Crystal record: LiLaBi2O7 (I-4m2)

LiLaBi2O7 was derived from LiLaNb2O7 (I-4m2) by replacing Nb by Bi.

Structure relaxed by LDA in the program VASP. Also run on that structure: LAK (VASP). Relaxed separately: the machine-learned potential MACE-MPA-0.

Computing times, on virtual CPUs of a shared server
Method | k-points | One run
LDA (VASP) | 8×8×8 | 2.3 min on 2 CPUs
LAK (VASP) | 8×8×8 | 7.8 min on 2 CPUs
MACE-MPA-0 | n/a | under 1 s on 1 CPU
One run is the wall time to compute the 11-atom cell from scratch, at fixed geometry with those k-points, plus any analysis of its bands, orbitals and charges, which differs between methods.

A machine-learned potential finds that this structure, once disturbed, distorts and gains at least 10 meV per atom. The density of states is a broadened average over interpolated bands, and can be 20% or more from the value at the Fermi level itself. The orbitals' densities at the program's own Fermi level add up to more than the LDA density of states. Two such values in three are over 10% too low, and some by half.

Tetragonal, I-4m2 (No. 119), with a = 4.029 Å, c = 19.633 Å
Li 2d (1/2, 0, 1/4)
O 4f (1/2, 0, 0.0838), 2b (0, 0, 1/2), 4e (0, 0, 0.2844), 4f (0, 1/2, 0.0821)
Bi 4e (0, 0, 0.3842)
La 2a (0, 0, 0)

At 0 K, MACE-MPA-0 finds it unstable, with imaginary vibration in a supercell of 44 atoms (down to 88i cm⁻¹).

Property | Method and value
Formation energy (eV/atom) | LDA gives −1.850, MACE-MPA-0 gives −1.675
Volume per atom (Å³) | LDA gives 14.49, MACE-MPA-0 gives 15.79
Bulk modulus (GPa) | MACE-MPA-0 gives 52
Density of states within 0.4 eV of E_F (states/eV per atom) | LDA gives 0.12, LAK gives 0.07

It has no band gap in LDA, and the states at the Fermi level are mainly O p.